Relaxed structures: NiBr2

The amount of In in NiBr2 was varied, by putting it in place of one Ni atom in cells of 36, 21 and 12 atoms. In each cell the atoms and the lattice relaxed.

NiBr2 (R-3m), spin-polarized, relaxed in PBE+D3(BJ) (VASP):
{"group": "R-3m", "cell": {"a": 3.639, "c": 18.145}, "sites": [["Br", "6c", 0, 0, 0.2558], ["Ni", "3a", 0, 0, 0]]}

In substituting for Ni in NiBr2 (R-3m), 8.33% In, spin-polarized, relaxed in PBE+D3(BJ) (VASP):
{"group": "C2/m", "cell": {"a": 16.077, "b": 11.009, "c": 12.302, "beta": 128.92}, "sites": [["Br", "4i", 0.0637, 0.5, 0.1811], ["Br", "4i", 0.0644, 0, 0.6802], ["Br", "4i", 0.1862, 0.5, 0.5708], ["Br", "4i", 0.1962, 0, 0.073], ["Br", "8j", 0.0626, 0.3327, 0.6784], ["Br", "8j", 0.0677, 0.1755, 0.1905], ["Br", "8j", 0.1846, 0.165, 0.5679], ["Br", "8j", 0.1863, 0.3333, 0.0718], ["In", "2a", 0, 0, 0], ["Ni", "2d", 0, 0.5, 0.5], ["Ni", "4g", 0, 0.3382, 0], ["Ni", "4h", 0, 0.1658, 0.5], ["Ni", "4i", 0.25, 0.5, 0.2511], ["Ni", "8j", 0.2455, 0.3305, 0.7452]]}

In substituting for Ni in NiBr2 (R-3m), 14.3% In, spin-polarized, relaxed in PBE+D3(BJ) (VASP):
{"group": "R-3", "cell": {"a": 9.761, "c": 18.249}, "sites": [["Br", "6c", 0, 0, 0.2553], ["Br", "18f", 0.044, 0.8074, 0.41], ["Br", "18f", 0.0485, 0.7983, 0.9188], ["In", "3a", 0, 0, 0], ["Ni", "18f", 0.0415, 0.8106, 0.667]]}

In substituting for Ni in NiBr2 (R-3m), 25% In, spin-polarized, relaxed in PBE+D3(BJ) (VASP):
{"group": "R-3m", "cell": {"a": 7.468, "c": 18.309}, "sites": [["Br", "6c", 0, 0, 0.2596], ["Br", "18h", 0.0115, 0.5058, 0.2517], ["In", "3a", 0, 0, 0], ["Ni", "9e", 0, 0.5, 0]]}
